Relaxed structures from a DFT study of Zn on Ga's site in GaN (P63mc)

They can include metastable forms and reference structures, such as a clean host or a free molecule. Learned potentials proposed many of the starting structures, and made any amorphous part.

A periodic cell (Ga35N36Zn, charge +1, net moment 2 μB), relaxed in HSE06:
72
Lattice="9.5516 0 0 4.7758 8.2719 0 0 0 10.3689" pbc="T T T"
Ga 3.187 1.849 0.005
Zn 9.587 1.843 0.011
Ga 6.376 1.867 0.014
Ga 4.784 4.598 0.001
Ga 7.962 4.61 0.007
Ga 11.159 4.594 0.012
Ga 6.38 7.346 0
Ga 12.758 7.337 0.012
Ga 9.556 7.353 0.004
N 3.187 1.84 1.951
N 6.368 1.841 1.956
N 9.549 1.853 2.016
N 4.778 4.596 1.95
N 7.96 4.6 1.957
N 11.147 4.599 1.957
N 6.371 7.354 1.951
N 9.556 7.354 1.952
N 12.74 7.355 1.956
Ga 1.599 0.916 2.587
Ga 4.778 0.917 2.594
Ga 7.957 0.918 2.598
Ga 3.188 3.678 2.594
Ga 6.369 3.682 2.595
Ga 9.55 3.687 2.604
Ga 4.781 6.433 2.592
Ga 7.964 6.437 2.593
Ga 11.145 6.436 2.597
N 1.599 0.922 4.546
N 4.783 0.922 4.545
N 3.19 3.68 4.546
N 6.375 3.68 4.547
N 4.782 6.435 4.542
N 7.968 6.438 4.545
N 11.15 6.437 4.549
N 7.965 0.921 4.554
N 9.559 3.685 4.56
Ga 3.194 1.843 5.176
Ga 6.372 1.844 5.179
Ga 9.56 1.841 5.179
Ga 4.782 4.597 5.179
Ga 7.964 4.601 5.182
Ga 11.153 4.598 5.183
Ga 6.373 7.349 5.175
Ga 12.744 7.348 5.177
Ga 9.557 7.356 5.182
N 3.189 1.837 7.131
N 6.368 1.838 7.137
N 9.558 1.83 7.139
N 4.776 4.59 7.134
N 7.96 4.591 7.138
N 11.146 4.59 7.142
N 6.37 7.341 7.125
N 9.554 7.349 7.138
N 12.738 7.342 7.133
Ga 7.962 0.909 7.75
Ga 1.606 0.903 7.764
Ga 4.779 0.914 7.763
Ga 3.189 3.672 7.772
Ga 6.368 3.677 7.771
Ga 9.55 3.668 7.77
Ga 4.782 6.426 7.766
Ga 7.964 6.43 7.77
Ga 11.143 6.429 7.768
N 1.642 0.881 9.699
N 4.788 0.92 9.723
N 7.91 0.886 9.699
N 3.19 3.678 9.728
N 6.376 3.684 9.726
N 9.55 3.741 9.717
N 4.787 6.433 9.723
N 7.972 6.439 9.723
N 11.151 6.44 9.726

A periodic cell (Ga35N36Zn, charge +3), relaxed in HSE06:
72
Lattice="9.5516 0 0 4.7758 8.2719 0 0 0 10.3689" pbc="T T T"
Ga 4.781 4.516 0.036
Ga 7.965 4.681 0.005
Ga 11.143 4.681 0.005
Ga 9.556 7.363 0.045
Ga 3.384 1.984 0.139
Ga 6.172 1.984 0.137
Ga 6.289 7.186 0.067
Ga 12.825 7.184 0.066
Zn 9.554 2.299 0.281
N 7.954 4.614 1.949
N 11.148 4.613 1.949
N 3.174 1.821 1.981
N 6.38 1.821 1.979
N 4.776 4.55 1.97
N 6.349 7.346 1.965
N 12.757 7.344 1.964
N 9.553 7.357 1.976
N 9.553 1.865 2.092
Ga 1.575 0.896 2.629
Ga 7.979 0.895 2.627
Ga 3.16 3.697 2.639
Ga 6.392 3.697 2.639
Ga 4.777 6.398 2.632
Ga 7.962 6.441 2.619
Ga 11.144 6.441 2.618
Ga 4.777 0.883 2.661
Ga 9.551 3.749 2.653
N 1.603 0.922 4.565
N 4.781 0.934 4.583
N 7.959 0.921 4.564
N 3.178 3.679 4.567
N 6.383 3.678 4.567
N 9.556 3.749 4.562
N 4.782 6.418 4.56
N 7.962 6.46 4.557
N 11.153 6.46 4.558
Ga 9.555 1.902 5.083
Ga 3.186 1.849 5.188
Ga 6.376 1.849 5.188
Ga 4.781 4.58 5.189
Ga 7.957 4.631 5.201
Ga 11.155 4.632 5.202
Ga 6.364 7.346 5.175
Ga 12.75 7.346 5.176
Ga 9.557 7.358 5.206
N 9.548 1.95 7.017
N 4.776 4.55 7.139
N 7.938 4.642 7.147
N 11.164 4.641 7.147
N 6.339 7.358 7.148
N 3.166 1.831 7.18
N 6.384 1.831 7.179
N 9.552 7.369 7.163
N 12.767 7.356 7.151
Ga 1.517 0.957 7.538
Ga 8.032 0.955 7.544
Ga 9.551 3.755 7.729
Ga 4.775 0.921 7.76
Ga 3.166 3.681 7.756
Ga 6.386 3.681 7.757
Ga 4.778 6.371 7.753
Ga 7.95 6.472 7.776
Ga 11.154 6.471 7.775
N 0.628 0.518 9.432
N 8.922 0.512 9.432
N 4.779 0.938 9.746
N 3.135 3.648 9.728
N 6.426 3.646 9.727
N 9.555 3.87 9.657
N 4.783 6.24 9.724
N 7.934 6.531 9.737
N 11.179 6.531 9.737

A periodic cell (Ga35N36Zn, charge +2, net moment 1 μB), relaxed in HSE06:
72
Lattice="9.5516 0 0 4.7758 8.2719 0 0 0 10.3689" pbc="T T T"
Ga 4.782 4.53 0.036
Ga 7.967 4.686 0.005
Ga 11.141 4.683 0.004
Ga 12.843 7.247 0.03
Ga 6.271 7.255 0.029
Ga 9.557 7.36 0.038
Ga 3.364 1.978 0.129
Ga 6.202 1.976 0.124
Zn 9.551 2.21 0.208
N 11.153 4.618 1.949
N 12.757 7.351 1.949
N 3.176 1.823 1.98
N 6.378 1.823 1.977
N 4.776 4.552 1.972
N 7.95 4.62 1.95
N 6.348 7.355 1.95
N 9.553 7.362 1.974
N 9.551 1.882 2.08
Ga 1.562 0.907 2.617
Ga 7.99 0.905 2.615
Ga 3.16 3.695 2.64
Ga 6.392 3.694 2.64
Ga 9.551 3.739 2.634
Ga 4.778 6.407 2.615
Ga 7.952 6.449 2.607
Ga 11.152 6.447 2.607
Ga 4.777 0.892 2.662
N 4.782 6.411 4.547
N 7.964 6.457 4.548
N 11.15 6.456 4.548
N 1.601 0.919 4.554
N 4.781 0.934 4.592
N 7.96 0.916 4.553
N 3.177 3.67 4.571
N 6.385 3.668 4.571
N 9.556 3.743 4.555
Ga 9.554 1.891 5.098
Ga 3.173 1.837 5.209
Ga 6.389 1.836 5.209
Ga 4.781 4.577 5.19
Ga 7.96 4.627 5.199
Ga 11.151 4.627 5.199
Ga 6.363 7.348 5.172
Ga 12.751 7.346 5.172
Ga 9.557 7.353 5.204
N 9.548 1.937 7.022
N 4.776 4.542 7.138
N 7.939 4.634 7.145
N 11.162 4.631 7.145
N 6.341 7.342 7.124
N 12.762 7.338 7.125
N 3.149 1.812 7.199
N 6.401 1.811 7.199
N 9.552 7.362 7.16
Ga 1.488 0.926 7.633
Ga 8.06 0.922 7.636
Ga 9.55 3.74 7.744
Ga 4.775 0.916 7.765
Ga 3.166 3.672 7.76
Ga 6.386 3.671 7.76
Ga 4.777 6.376 7.757
Ga 7.944 6.466 7.774
Ga 11.159 6.464 7.772
N 0.708 0.594 9.484
N 8.846 0.576 9.483
N 4.782 0.939 9.749
N 3.14 3.655 9.731
N 6.421 3.655 9.73
N 9.553 3.877 9.67
N 4.784 6.25 9.714
N 7.927 6.541 9.735
N 11.185 6.539 9.734

A periodic cell (Ga35N36Zn, charge -1), relaxed in DD-RSH-CAM:
72
Lattice="9.5516 0 0 4.7758 8.2719 0 0 0 10.3689" pbc="T T T"
Zn 9.561 1.842 0.005
N 9.554 7.351 1.949
N 3.188 1.836 1.954
N 6.369 1.835 1.954
N 9.554 1.836 2.039
N 4.779 4.594 1.952
N 7.962 4.595 1.955
N 11.147 4.595 1.954
N 6.372 7.35 1.955
N 12.737 7.35 1.954
Ga 1.584 0.924 2.591
Ga 4.779 0.919 2.584
Ga 7.974 0.924 2.591
Ga 3.184 3.673 2.583
Ga 6.374 3.673 2.584
Ga 9.555 3.662 2.591
Ga 4.779 6.436 2.584
Ga 7.961 6.432 2.585
Ga 11.148 6.432 2.584
N 4.784 0.92 4.542
N 3.194 3.68 4.541
N 6.375 3.68 4.542
N 4.784 6.436 4.542
N 7.969 6.437 4.543
N 11.151 6.437 4.542
N 1.609 0.918 4.556
N 7.96 0.918 4.556
N 9.561 3.688 4.556
Ga 3.193 1.841 5.183
Ga 6.375 1.841 5.184
Ga 9.56 1.841 5.179
Ga 4.784 4.598 5.182
Ga 7.968 4.599 5.184
Ga 11.152 4.6 5.184
Ga 6.377 7.356 5.184
Ga 9.559 7.355 5.184
Ga 12.742 7.355 5.184
N 3.192 1.84 7.131
N 6.365 1.839 7.131
N 9.554 1.836 7.131
N 4.779 4.594 7.136
N 7.956 4.596 7.131
N 11.152 4.596 7.131
N 6.37 7.345 7.131
N 12.738 7.345 7.131
N 9.554 7.351 7.138
Ga 1.596 0.917 7.789
Ga 4.778 0.921 7.784
Ga 7.961 0.917 7.789
Ga 3.186 3.674 7.778
Ga 6.372 3.674 7.779
Ga 9.555 3.676 7.789
Ga 4.778 6.435 7.779
Ga 7.96 6.431 7.785
Ga 11.149 6.431 7.784
N 1.661 0.887 9.702
N 4.783 0.925 9.733
N 7.908 0.888 9.702
N 3.194 3.68 9.731
N 6.374 3.679 9.732
N 9.559 3.75 9.702
N 4.783 6.435 9.732
N 7.964 6.434 9.733
N 11.154 6.434 9.733
Ga 3.179 1.83 10.359
Ga 6.387 1.829 10.359
Ga 4.784 4.598 10.363
Ga 7.982 4.592 10.359
Ga 11.136 4.593 10.359
Ga 6.378 7.372 10.359
Ga 9.558 7.354 10.356
Ga 12.739 7.372 10.359

A periodic cell (Ga35N36Zn, net moment 1 μB), relaxed in DD-RSH-CAM:
72
Lattice="9.5516 0 0 4.7758 8.2719 0 0 0 10.3689" pbc="T T T"
Ga 3.181 1.842 0
Ga 6.356 1.889 0.029
Zn 9.633 1.893 0.042
Ga 4.783 4.598 0.001
Ga 12.764 7.31 0.023
Ga 6.389 7.356 -0.001
N 3.184 1.836 1.951
N 6.369 1.842 1.963
N 9.544 1.832 2.035
N 4.777 4.593 1.954
N 7.962 4.598 1.956
N 11.145 4.592 1.952
N 6.373 7.348 1.956
N 12.741 7.347 1.962
N 9.558 7.352 1.951
Ga 1.585 0.917 2.595
Ga 4.775 0.917 2.59
Ga 7.967 0.918 2.605
Ga 3.184 3.674 2.59
Ga 6.374 3.684 2.596
Ga 9.55 3.668 2.598
Ga 4.787 6.431 2.595
Ga 7.965 6.434 2.591
Ga 11.145 6.428 2.591
N 4.784 0.921 4.543
N 3.194 3.68 4.544
N 6.377 3.684 4.547
N 4.788 6.433 4.546
N 7.972 6.438 4.544
N 11.152 6.435 4.544
N 1.609 0.917 4.555
N 7.961 0.917 4.561
N 9.561 3.688 4.557
Ga 3.194 1.842 5.18
Ga 6.371 1.845 5.173
Ga 9.563 1.843 5.168
Ga 4.783 4.597 5.185
Ga 7.969 4.602 5.184
Ga 11.154 4.598 5.183
Ga 12.745 7.348 5.174
Ga 6.38 7.353 5.182
Ga 9.561 7.355 5.181
N 3.195 1.839 7.133
N 6.368 1.842 7.13
N 9.562 1.839 7.132
N 4.78 4.593 7.142
N 7.958 4.599 7.134
N 11.155 4.597 7.135
N 6.373 7.343 7.131
N 12.743 7.342 7.129
N 9.56 7.353 7.139
Ga 7.969 0.918 7.707
Ga 1.605 0.911 7.766
Ga 4.783 0.92 7.766
Ga 3.188 3.674 7.774
Ga 6.375 3.679 7.772
Ga 9.555 3.685 7.773
Ga 4.786 6.432 7.772
Ga 7.966 6.434 7.778
Ga 11.151 6.432 7.771
N 1.651 0.873 9.692
N 4.803 0.924 9.728
N 7.856 0.852 9.671
N 3.193 3.678 9.733
N 6.378 3.692 9.731
N 9.547 3.75 9.695
N 4.794 6.431 9.731
N 7.976 6.442 9.732
N 11.162 6.445 9.73
Ga 7.98 4.61 10.367
Ga 11.142 4.591 10.365
Ga 9.563 7.354 10.367

A periodic cell (Ga35N36Zn, charge +1, net moment 2 μB), relaxed in DD-RSH-CAM:
72
Lattice="9.5516 0 0 4.7758 8.2719 0 0 0 10.3689" pbc="T T T"
Ga 3.194 1.843 0
Zn 9.629 1.831 0.003
Ga 6.354 1.885 0.028
Ga 4.781 4.596 0.005
Ga 7.944 4.621 0.017
Ga 11.179 4.595 0.023
Ga 12.762 7.309 0.021
Ga 9.557 7.354 0.003
N 3.187 1.842 1.947
N 6.369 7.353 1.949
N 6.363 1.848 1.96
N 9.538 1.863 2.03
N 4.776 4.597 1.956
N 7.955 4.605 1.962
N 11.149 4.599 1.962
N 9.555 7.354 1.952
N 12.741 7.354 1.958
Ga 1.613 0.912 2.578
Ga 4.775 0.917 2.592
Ga 7.94 0.916 2.598
Ga 3.189 3.679 2.6
Ga 6.367 3.688 2.605
Ga 9.548 3.709 2.611
Ga 4.783 6.434 2.598
Ga 7.963 6.443 2.597
Ga 11.144 6.438 2.597
N 1.597 0.924 4.536
N 4.781 0.922 4.541
N 3.192 3.683 4.55
N 4.784 6.433 4.545
N 7.968 6.44 4.547
N 11.149 6.437 4.548
N 7.964 0.921 4.552
N 6.373 3.685 4.554
N 9.557 3.689 4.562
Ga 3.194 1.846 5.174
Ga 6.367 1.846 5.174
Ga 9.558 1.843 5.167
Ga 4.78 4.599 5.19
Ga 7.962 4.605 5.186
Ga 11.154 4.6 5.184
Ga 6.372 7.348 5.174
Ga 12.743 7.345 5.173
Ga 9.557 7.357 5.182
N 3.193 1.834 7.127
N 6.369 1.838 7.133
N 9.561 1.824 7.133
N 4.776 4.59 7.146
N 7.96 4.59 7.146
N 11.145 4.588 7.148
N 6.372 7.337 7.124
N 9.555 7.348 7.137
N 12.738 7.338 7.13
Ga 7.962 0.907 7.711
Ga 9.55 3.661 7.743
Ga 1.614 0.898 7.753
Ga 4.783 0.913 7.758
Ga 3.189 3.668 7.773
Ga 6.368 3.674 7.774
Ga 4.782 6.428 7.769
Ga 7.966 6.432 7.771
Ga 11.143 6.429 7.763
N 1.656 0.87 9.688
N 4.802 0.917 9.721
N 7.872 0.867 9.683
N 3.194 3.672 9.734
N 6.376 3.687 9.734
N 9.546 3.768 9.716
N 4.789 6.43 9.73
N 7.976 6.436 9.729
N 11.15 6.436 9.727
Ga 6.383 7.343 10.364

A periodic cell (Ga35N36Zn, charge +3), relaxed in DD-RSH-CAM:
72
Lattice="9.5516 0 0 4.7758 8.2719 0 0 0 10.3689" pbc="T T T"
Ga 4.781 4.517 0.035
Ga 7.966 4.682 0.003
Ga 11.143 4.681 0.004
Ga 9.556 7.363 0.044
Ga 3.386 1.983 0.14
Ga 6.171 1.983 0.138
Ga 6.287 7.183 0.067
Ga 12.827 7.18 0.067
Zn 9.553 2.288 0.279
N 7.954 4.615 1.949
N 11.148 4.614 1.949
N 3.172 1.822 1.984
N 6.38 1.822 1.982
N 4.776 4.55 1.971
N 6.349 7.349 1.967
N 12.757 7.347 1.965
N 9.553 7.357 1.976
N 9.552 1.87 2.108
Ga 1.575 0.898 2.634
Ga 7.979 0.897 2.632
Ga 3.16 3.699 2.639
Ga 6.392 3.699 2.639
Ga 4.778 6.399 2.63
Ga 7.962 6.442 2.617
Ga 11.144 6.442 2.617
Ga 4.777 0.884 2.66
Ga 9.551 3.752 2.655
N 1.604 0.922 4.571
N 4.782 0.934 4.584
N 7.958 0.92 4.57
N 3.179 3.679 4.569
N 6.383 3.679 4.569
N 9.556 3.752 4.565
N 4.782 6.418 4.559
N 7.963 6.46 4.557
N 11.153 6.46 4.557
Ga 9.555 1.904 5.079
Ga 3.187 1.85 5.188
Ga 6.374 1.849 5.188
Ga 4.78 4.58 5.19
Ga 7.957 4.632 5.202
Ga 11.155 4.632 5.202
Ga 6.364 7.344 5.174
Ga 12.75 7.343 5.175
Ga 9.557 7.358 5.204
N 9.548 1.952 7.014
N 4.776 4.548 7.141
N 7.937 4.641 7.148
N 11.164 4.64 7.149
N 6.339 7.355 7.146
N 12.766 7.353 7.149
N 3.166 1.831 7.18
N 6.383 1.831 7.18
N 9.552 7.369 7.163
Ga 1.515 0.955 7.524
Ga 8.034 0.953 7.531
Ga 9.551 3.756 7.731
Ga 4.775 0.921 7.76
Ga 3.166 3.68 7.756
Ga 6.386 3.68 7.757
Ga 4.778 6.371 7.752
Ga 7.95 6.471 7.775
Ga 11.155 6.471 7.774
N 0.623 0.512 9.422
N 8.927 0.505 9.422
N 4.779 0.937 9.747
N 3.136 3.648 9.731
N 6.425 3.647 9.73
N 9.555 3.877 9.66
N 4.784 6.24 9.724
N 7.933 6.533 9.738
N 11.181 6.532 9.738

A periodic cell (Ga35N36Zn, charge +2, net moment 1 μB), relaxed in DD-RSH-CAM:
72
Lattice="9.5516 0 0 4.7758 8.2719 0 0 0 10.3689" pbc="T T T"
Ga 4.782 4.532 0.035
Ga 7.967 4.688 0.004
Ga 11.141 4.686 0.003
Ga 12.846 7.243 0.031
Ga 6.267 7.251 0.029
Ga 9.557 7.361 0.038
Ga 3.366 1.978 0.131
Ga 6.2 1.976 0.125
Zn 9.551 2.207 0.206
N 7.95 4.62 1.95
N 11.153 4.618 1.949
N 3.175 1.824 1.982
N 6.378 1.824 1.979
N 4.776 4.551 1.973
N 6.348 7.356 1.952
N 9.553 7.363 1.975
N 12.757 7.353 1.951
N 9.551 1.884 2.087
Ga 1.561 0.908 2.62
Ga 7.991 0.906 2.618
Ga 3.16 3.696 2.64
Ga 6.392 3.695 2.64
Ga 9.551 3.74 2.636
Ga 4.778 6.408 2.615
Ga 7.953 6.449 2.606
Ga 11.152 6.448 2.606
Ga 4.777 0.892 2.663
N 4.783 6.41 4.547
N 7.965 6.456 4.548
N 11.15 6.455 4.547
N 1.602 0.919 4.557
N 4.781 0.934 4.594
N 7.959 0.915 4.555
N 3.177 3.67 4.573
N 6.385 3.669 4.573
N 9.556 3.745 4.557
Ga 9.554 1.892 5.094
Ga 3.173 1.838 5.209
Ga 6.389 1.837 5.209
Ga 4.781 4.577 5.19
Ga 7.96 4.628 5.2
Ga 11.151 4.627 5.199
Ga 6.363 7.347 5.171
Ga 12.751 7.345 5.171
Ga 9.557 7.353 5.203
N 9.547 1.94 7.018
N 4.776 4.541 7.139
N 7.938 4.634 7.146
N 11.163 4.631 7.146
N 6.341 7.34 7.122
N 12.762 7.336 7.124
N 3.148 1.812 7.201
N 6.401 1.81 7.2
N 9.552 7.362 7.161
Ga 1.484 0.925 7.623
Ga 8.065 0.921 7.627
Ga 9.55 3.741 7.744
Ga 4.775 0.916 7.765
Ga 3.166 3.671 7.761
Ga 6.386 3.671 7.761
Ga 4.777 6.375 7.755
Ga 7.944 6.466 7.773
Ga 11.159 6.463 7.771
N 0.707 0.587 9.476
N 8.847 0.569 9.475
N 4.782 0.938 9.749
N 3.141 3.656 9.733
N 6.42 3.655 9.732
N 9.554 3.884 9.67
N 4.784 6.249 9.712
N 7.927 6.543 9.736
N 11.186 6.542 9.734
